Relaxed structures: URhSb

In URhSb, every Rh atom was replaced by Co or Ir. Each began in the structure of URhSb, and the atoms and the lattice relaxed within its symmetry.

URhSb (F-43m), spin-polarized, relaxed in PBEsol (our DFT code):
{"group": "F-43m", "cell": {"a": 6.467}, "sites": [["Rh", "4d", 0.25, 0.25, 0.75], ["Sb", "4a", 0, 0, 0], ["U", "4b", 0, 0, 0.5]]}

URhSb (F-43m), spin-polarized, relaxed in LDA (VASP):
{"group": "F-43m", "cell": {"a": 6.431}, "sites": [["Rh", "4d", 0.25, 0.25, 0.75], ["Sb", "4a", 0, 0, 0], ["U", "4b", 0, 0, 0.5]]}

URhSb (F-43m), spin-polarized, relaxed in BEEF-vdW (VASP):
{"group": "F-43m", "cell": {"a": 6.598}, "sites": [["Rh", "4d", 0.25, 0.25, 0.75], ["Sb", "4a", 0, 0, 0], ["U", "4b", 0, 0, 0.5]]}

URhSb (F-43m), spin-polarized, relaxed in r2SCAN (VASP):
{"group": "F-43m", "cell": {"a": 6.561}, "sites": [["Rh", "4d", 0.25, 0.25, 0.75], ["Sb", "4a", 0, 0, 0], ["U", "4b", 0, 0, 0.5]]}

URhSb (F-43m), spin-polarized, relaxed in HSE06 (our DFT code):
{"group": "F-43m", "cell": {"a": 6.535}, "sites": [["Rh", "4d", 0.25, 0.25, 0.75], ["Sb", "4a", 0, 0, 0], ["U", "4b", 0, 0, 0.5]]}

UCoSb (F-43m), spin-polarized, relaxed in BEEF-vdW (VASP) (doubtful):
{"group": "F-43m", "cell": {"a": 6.362}, "sites": [["Co", "4d", 0.25, 0.25, 0.75], ["Sb", "4a", 0, 0, 0], ["U", "4b", 0, 0, 0.5]]}

UCoSb (F-43m), spin-polarized, relaxed in r2SCAN (VASP) (doubtful):
{"group": "F-43m", "cell": {"a": 6.327}, "sites": [["Co", "4d", 0.25, 0.25, 0.75], ["Sb", "4a", 0, 0, 0], ["U", "4b", 0, 0, 0.5]]}

UIrSb (F-43m), spin-polarized, relaxed in LDA (VASP):
{"group": "F-43m", "cell": {"a": 6.472}, "sites": [["Ir", "4d", 0.25, 0.25, 0.75], ["Sb", "4a", 0, 0, 0], ["U", "4b", 0, 0, 0.5]]}

UIrSb (F-43m), spin-polarized, relaxed in BEEF-vdW (VASP):
{"group": "F-43m", "cell": {"a": 6.618}, "sites": [["Ir", "4d", 0.25, 0.25, 0.75], ["Sb", "4a", 0, 0, 0], ["U", "4b", 0, 0, 0.5]]}

UIrSb (F-43m), spin-polarized, relaxed in r2SCAN (VASP):
{"group": "F-43m", "cell": {"a": 6.582}, "sites": [["Ir", "4d", 0.25, 0.25, 0.75], ["Sb", "4a", 0, 0, 0], ["U", "4b", 0, 0, 0.5]]}

UIrSb (F-43m), spin-polarized, relaxed in HSE06 (our DFT code):
{"group": "F-43m", "cell": {"a": 6.551}, "sites": [["Ir", "4d", 0.25, 0.25, 0.75], ["Sb", "4a", 0, 0, 0], ["U", "4b", 0, 0, 0.5]]}
